Relaxed structures: MgCdSi2P4

In MgCdSi2P4, every Si atom was replaced by Ge or Sn. Each began in the structure of MgCdSi2P4, and the atoms and the lattice relaxed within its symmetry.

MgCdGe2P4 (I-4), relaxed in LDA (GPAW):
{"group": "I-4", "cell": {"a": 5.677, "c": 10.671}, "sites": [["Cd", "2d", 0, 0.5, 0.75], ["Ge", "2b", 0, 0, 0.5], ["Ge", "2c", 0, 0.5, 0.25], ["Mg", "2a", 0, 0, 0], ["P", "8g", 0.2224, 0.2514, 0.3759]]}

MgCdSn2P4 (I-4), relaxed in r2SCAN (VASP):
{"group": "I-4", "cell": {"a": 5.915, "c": 11.535}, "sites": [["Cd", "2d", 0, 0.5, 0.75], ["Mg", "2a", 0, 0, 0], ["P", "8g", 0.244, 0.2533, 0.3766], ["Sn", "2b", 0, 0, 0.5], ["Sn", "2c", 0, 0.5, 0.25]]}

MgCdSn2P4 (I-4), relaxed in LDA (GPAW):
{"group": "I-4", "cell": {"a": 5.825, "c": 11.406}, "sites": [["Cd", "2d", 0, 0.5, 0.75], ["Mg", "2a", 0, 0, 0], ["P", "8g", 0.2476, 0.2512, 0.3756], ["Sn", "2b", 0, 0, 0.5], ["Sn", "2c", 0, 0.5, 0.25]]}

MgCdGe2P4 (I-4), held on the lattice of MgCdSi2P4, relaxed in LDA (GPAW):
{"group": "I-4", "cell": {"a": 5.619, "c": 10.312}, "sites": [["Cd", "2d", 0, 0.5, 0.75], ["Ge", "2b", 0, 0, 0.5], ["Ge", "2c", 0, 0.5, 0.25], ["Mg", "2a", 0, 0, 0], ["P", "8g", 0.2234, 0.2519, 0.3764]]}
